Relaxed structures: Ta2Mo2O11

Sheets with different numbers of (0001) layers were taken from layered Ta2Mo2O11, stacked as in the bulk. Indices refer to the conventional cell of the ordered crystal (R-3m). Each sheet stands free in vacuum, and its atoms and in-plane lattice relaxed.

A sheet of Ta2Mo2O11 (R-3m), 1 layer, relaxed in PBE+D3(BJ) (VASP):
15
Lattice="5.6935 0 0 -2.8467 4.9307 0 0 0 22.2287" pbc="T T F"
O 0 0 6.521
Mo 0 0 8.214
O 0 1.7 8.816
O -1.375 4.081 8.816
O 1.375 4.081 8.816
Ta 0 3.287 10.114
O 2.847 0 11.114
O -1.423 2.465 11.114
O 1.423 2.465 11.114
Ta 2.847 1.644 12.115
O 1.472 0.85 13.413
O 4.222 0.85 13.413
O 2.847 3.231 13.413
Mo 0 0 14.015
O 0 0 15.708

A sheet of Ta2Mo2O11 (R-3m), 2 layers, relaxed in PBE+D3(BJ) (VASP):
30
Lattice="5.6837 0 0 -2.8418 4.9222 0 0 0 30.6543" pbc="T T F"
O 0 0 6.499
Mo 0 0 8.192
O 0 1.698 8.797
O -1.371 4.073 8.797
O 1.371 4.073 8.797
Ta 0 3.281 10.098
O 2.842 0.002 11.097
O 1.423 2.46 11.097
O 4.261 2.46 11.097
Ta 2.842 1.641 12.1
O 1.463 0.845 13.393
O 4.221 0.845 13.393
O 2.842 3.233 13.393
Mo 0 0 14.001
O 0 3.281 14.942
O 0 0 15.713
Mo 0 3.281 16.653
O 2.842 0.048 17.261
O 1.463 2.437 17.261
O 4.221 2.437 17.261
Ta 2.842 1.641 18.555
O 1.423 0.821 19.558
O 4.261 0.821 19.558
O 2.842 3.279 19.558
Ta 0 0 20.557
O 0 1.583 21.858
O -1.471 4.13 21.858
O 1.471 4.13 21.858
Mo 0 3.281 22.462
O 0 3.281 24.155
